Tetragonal Mg2Nb2Sc from first principles

This crystal was derived from Mg2Hf2Ti (I4/mmm) by replacing Ti by Sc, then replacing Hf by Nb.

VASP relaxed the cell in r2SCAN, with PBE PAW potentials (Mg, Sc_sv, Nb_sv), a 450 eV cutoff, Gaussian smearing of 0.1 eV. A copy was also relaxed with PBEsol (VASP) and the machine-learned potential SevenNet-0.

Computing times, on virtual CPUs of a shared Intel Xeon server
Method | k-points | One run
r2SCAN (VASP) | 11×11×11 | not given
PBEsol (VASP) | 11×11×11 | not given
SevenNet-0 | n/a | under 1 s on 1 CPU
PBEsol+DMFT (w2dynamics) | 12×12×12 | 8 min on 8 CPUs
One run is the wall time to compute the 5-atom cell from scratch, at fixed geometry with those k-points, plus any analysis of its bands, orbitals and charges, which differs between methods. DMFT's k-points and times are for primitive cells, which can have fewer atoms, and one run covers its bands and all the iterations of its loop.

The density of states is a broadened average over interpolated bands, and can be 20% or more from the value at the Fermi level itself.

Formation energy (eV/atom): r2SCAN gives 0.159, PBEsol gives 0.179, SevenNet-0 gives 0.177
Volume per atom (Å³): r2SCAN gives 19.98, PBEsol gives 19.51, SevenNet-0 gives 19.99
Density of states at E_F (states/eV per atom): r2SCAN gives 0.86, PBEsol gives 0.83
Highest phonon at Γ (cm⁻¹): PBEsol gives 249, SevenNet-0 gives 243

It has no band gap in r2SCAN, and the states at the Fermi level are mainly Nb d. With 15×15×15 k-points in place of 11×11×11, r2SCAN gives a density of states at E_F of 0.79 states/eV per atom. Dynamical mean-field theory (PBEsol+DMFT in w2dynamics; U = 3 eV and J = 0.48 eV on Nb d) describes the paramagnet at 600 K. Such results depend on U and J. The paramagnet is a Fermi liquid. It has a mass enhancement of 1.1 and no large unscreened d moment.

At 0 K, r2SCAN finds almost no stiffness against one strain. In r2SCAN it is unstable against its elements.

data_Mg2Nb2Sc
_symmetry_space_group_name_H-M 'I4/mmm'
_symmetry_Int_Tables_number 139
_cell_length_a 2.883
_cell_length_b 2.883
_cell_length_c 24.036
_cell_angle_alpha 90
_cell_angle_beta 90
_cell_angle_gamma 90
loop_
_atom_site_label
_atom_site_fract_x
_atom_site_fract_y
_atom_site_fract_z
Mg1 0 0 0.1974
Sc1 0 0 0
Nb1 0 0 0.4001